Relaxed structures: YGaAl2

One point defect at a time was put into YGaAl2: Al vacancy; Ga vacancy; Y interstitial. The perfect cell has 32 atoms. Its lattice was held, and the atoms relaxed.

YGaAl2 (P4/mmm), relaxed in r2SCAN+SOC:
{"group": "P4/mmm", "cell": {"a": 4.217, "c": 4.282}, "sites": [["Al", "2e", 0, 0.5, 0.5], ["Ga", "1c", 0.5, 0.5, 0], ["Y", "1a", 0, 0, 0]]}

A neutral Al vacancy in YGaAl2 (P4/mmm), 32-atom cell, relaxed in r2SCAN:
{"group": "Fmmm", "cell": {"a": 8.569, "b": 16.865, "c": 16.865}, "sites": [["Al", "4a", 0, 0, 0], ["Al", "8c", 0, 0.25, 0.25], ["Al", "8h", 0, 0.2476, 0.5], ["Al", "8i", 0, 0, 0.2444], ["Al", "16m", 0, 0.1229, 0.3742], ["Al", "16m", 0, 0.1254, 0.1246], ["Ga", "16j", 0.25, 0.25, 0.1244], ["Ga", "16n", 0.248, 0, 0.1247], ["Y", "16k", 0.25, 0.125, 0.25], ["Y", "16o", 0.25, 0.1243, 0]]}

A neutral Al vacancy in YGaAl2 (P4/mmm), 32-atom cell, relaxed in PBEsol:
{"group": "Fmmm", "cell": {"a": 8.512, "b": 16.756, "c": 16.756}, "sites": [["Al", "4a", 0, 0, 0], ["Al", "8c", 0, 0.25, 0.25], ["Al", "8h", 0, 0.2475, 0.5], ["Al", "8i", 0, 0, 0.2448], ["Al", "16m", 0, 0.1222, 0.3747], ["Al", "16m", 0, 0.1254, 0.1246], ["Ga", "16j", 0.25, 0.25, 0.1244], ["Ga", "16n", 0.2497, 0, 0.1245], ["Y", "16k", 0.25, 0.125, 0.25], ["Y", "16o", 0.2497, 0.1244, 0]]}

A neutral Al vacancy in YGaAl2 (P4/mmm), 32-atom cell, relaxed in r2SCAN+SOC:
{"group": "Fmmm", "cell": {"a": 8.563, "b": 16.867, "c": 16.867}, "sites": [["Al", "4a", 0, 0, 0], ["Al", "8c", 0, 0.25, 0.25], ["Al", "8h", 0, 0.2476, 0.5], ["Al", "8i", 0, 0, 0.2444], ["Al", "16m", 0, 0.1228, 0.3742], ["Al", "16m", 0, 0.1254, 0.1245], ["Ga", "16j", 0.25, 0.25, 0.1244], ["Ga", "16n", 0.2479, 0, 0.1247], ["Y", "16k", 0.25, 0.125, 0.25], ["Y", "16o", 0.25, 0.1243, 0]]}

A neutral Ga vacancy in YGaAl2 (P4/mmm), 32-atom cell, relaxed in r2SCAN:
{"group": "I4/mmm", "cell": {"a": 11.925, "c": 8.569}, "sites": [["Al", "16k", 0.1251, 0.3749, 0.25], ["Al", "16m", 0.1228, 0.1228, 0.2483], ["Ga", "2b", 0, 0, 0.5], ["Ga", "4c", 0, 0.5, 0], ["Ga", "8h", 0.249, 0.249, 0], ["Y", "8i", 0, 0.25, 0], ["Y", "8j", 0, 0.2504, 0.5]]}

A neutral Ga vacancy in YGaAl2 (P4/mmm), 32-atom cell, relaxed in PBEsol:
{"group": "I4/mmm", "cell": {"a": 11.848, "c": 8.512}, "sites": [["Al", "16k", 0.1254, 0.3746, 0.25], ["Al", "16m", 0.1228, 0.1228, 0.2478], ["Ga", "2b", 0, 0, 0.5], ["Ga", "4c", 0, 0.5, 0], ["Ga", "8h", 0.2491, 0.2491, 0], ["Y", "8i", 0, 0.2502, 0], ["Y", "8j", 0, 0.2503, 0.5]]}

A neutral Ga vacancy in YGaAl2 (P4/mmm), 32-atom cell, relaxed in r2SCAN+SOC:
{"group": "I4/mmm", "cell": {"a": 11.927, "c": 8.563}, "sites": [["Al", "16k", 0.1252, 0.3748, 0.25], ["Al", "16m", 0.1227, 0.1227, 0.2481], ["Ga", "2b", 0, 0, 0.5], ["Ga", "4c", 0, 0.5, 0], ["Ga", "8h", 0.249, 0.249, 0], ["Y", "8i", 0, 0.2501, 0], ["Y", "8j", 0, 0.2504, 0.5]]}

A neutral Y interstitial in YGaAl2 (P4/mmm), 32-atom cell, relaxed in r2SCAN:
{"group": "I4/mmm", "cell": {"a": 11.925, "c": 8.569}, "sites": [["Al", "8h", 0.1381, 0.1381, 0.5], ["Al", "8h", 0.1661, 0.1661, 0], ["Al", "16l", 0.1139, 0.3747, 0.5], ["Ga", "4d", 0, 0.5, 0.25], ["Ga", "4e", 0, 0, 0.3354], ["Ga", "8f", 0.25, 0.25, 0.25], ["Y", "2a", 0, 0, 0], ["Y", "16n", 0, 0.2448, 0.2392]]}

A neutral Y interstitial in YGaAl2 (P4/mmm), 32-atom cell, relaxed in PBEsol:
{"group": "I4/mmm", "cell": {"a": 11.848, "c": 8.512}, "sites": [["Al", "8h", 0.1374, 0.1374, 0.5], ["Al", "8h", 0.1644, 0.1644, 0], ["Al", "16l", 0.1143, 0.3755, 0.5], ["Ga", "4d", 0, 0.5, 0.25], ["Ga", "4e", 0, 0, 0.3322], ["Ga", "8f", 0.25, 0.25, 0.25], ["Y", "2a", 0, 0, 0], ["Y", "16n", 0, 0.2449, 0.24]]}

A neutral Y interstitial in YGaAl2 (P4/mmm), 32-atom cell, relaxed in r2SCAN+SOC:
{"group": "I4/mmm", "cell": {"a": 11.927, "c": 8.563}, "sites": [["Al", "8h", 0.1381, 0.1381, 0.5], ["Al", "8h", 0.1661, 0.1661, 0], ["Al", "16l", 0.114, 0.3747, 0.5], ["Ga", "4d", 0, 0.5, 0.25], ["Ga", "4e", 0, 0, 0.3355], ["Ga", "8f", 0.25, 0.25, 0.25], ["Y", "2a", 0, 0, 0], ["Y", "16n", 0, 0.2449, 0.2392]]}
